Relaxed structures: Mo3Mn3IrPt

Biaxial strain was applied to Mo3Mn3IrPt in the (001) plane. Positive strain is tensile. Indices refer to the conventional cell of the ordered crystal (Pm). On the hexagonal axes of the simpler crystal in which Mn and Mo aren't told apart, (001) is of the type {10-10}. The atoms and the rest of the lattice relaxed, so that the only stress is the imposed one.

Mo3Mn3IrPt (Pm), +1.5% biaxial strain in the (001) plane, relaxed in LDA (VASP):
{"group": "Pm", "cell": {"a": 5.328, "b": 4.275, "c": 5.367, "beta": 119.15}, "sites": [["Ir", "1b", 0.6664, 0.5, 0.3326], ["Mn", "1a", 0.8549, 0, 0.1641], ["Mn", "1b", 0.1451, 0.5, 0.31], ["Mn", "1b", 0.1587, 0.5, 0.8439], ["Mo", "1a", 0.3188, 0, 0.1596], ["Mo", "1a", 0.8455, 0, 0.6739], ["Mo", "1b", 0.6831, 0.5, 0.858], ["Pt", "1a", 0.3275, 0, 0.6579]]}

Mo3Mn3IrPt (Pm), +3% biaxial strain in the (001) plane, relaxed in LDA (VASP):
{"group": "Pm", "cell": {"a": 5.303, "b": 4.338, "c": 5.339, "beta": 117.8}, "sites": [["Ir", "1b", 0.6645, 0.5, 0.3358], ["Mn", "1a", 0.857, 0, 0.165], ["Mn", "1b", 0.1418, 0.5, 0.3073], ["Mn", "1b", 0.1577, 0.5, 0.8437], ["Mo", "1a", 0.321, 0, 0.1577], ["Mo", "1a", 0.8475, 0, 0.6747], ["Mo", "1b", 0.682, 0.5, 0.8602], ["Pt", "1a", 0.3286, 0, 0.6556]]}

Mo3Mn3IrPt (Pm), +4.5% biaxial strain in the (001) plane, relaxed in LDA (VASP):
{"group": "Pm", "cell": {"a": 5.282, "b": 4.401, "c": 5.315, "beta": 116.5}, "sites": [["Ir", "1b", 0.6631, 0.5, 0.3387], ["Mn", "1a", 0.8585, 0, 0.166], ["Mn", "1b", 0.1384, 0.5, 0.304], ["Mn", "1b", 0.1571, 0.5, 0.8438], ["Mo", "1a", 0.3226, 0, 0.156], ["Mo", "1a", 0.849, 0, 0.6757], ["Mo", "1b", 0.6818, 0.5, 0.8622], ["Pt", "1a", 0.3294, 0, 0.6536]]}

Mo3Mn3IrPt (Pm), +4.5% biaxial strain in the (001) plane, other dimensions held, relaxed in LDA (VASP):
{"group": "Pm", "cell": {"a": 5.415, "b": 4.401, "c": 5.467, "beta": 118.34}, "sites": [["Ir", "1b", 0.6646, 0.5, 0.334], ["Mn", "1a", 0.861, 0, 0.1633], ["Mn", "1b", 0.1366, 0.5, 0.2986], ["Mn", "1b", 0.1554, 0.5, 0.8476], ["Mo", "1a", 0.3178, 0, 0.1587], ["Mo", "1a", 0.849, 0, 0.6767], ["Mo", "1b", 0.6865, 0.5, 0.8641], ["Pt", "1a", 0.3291, 0, 0.6571]]}
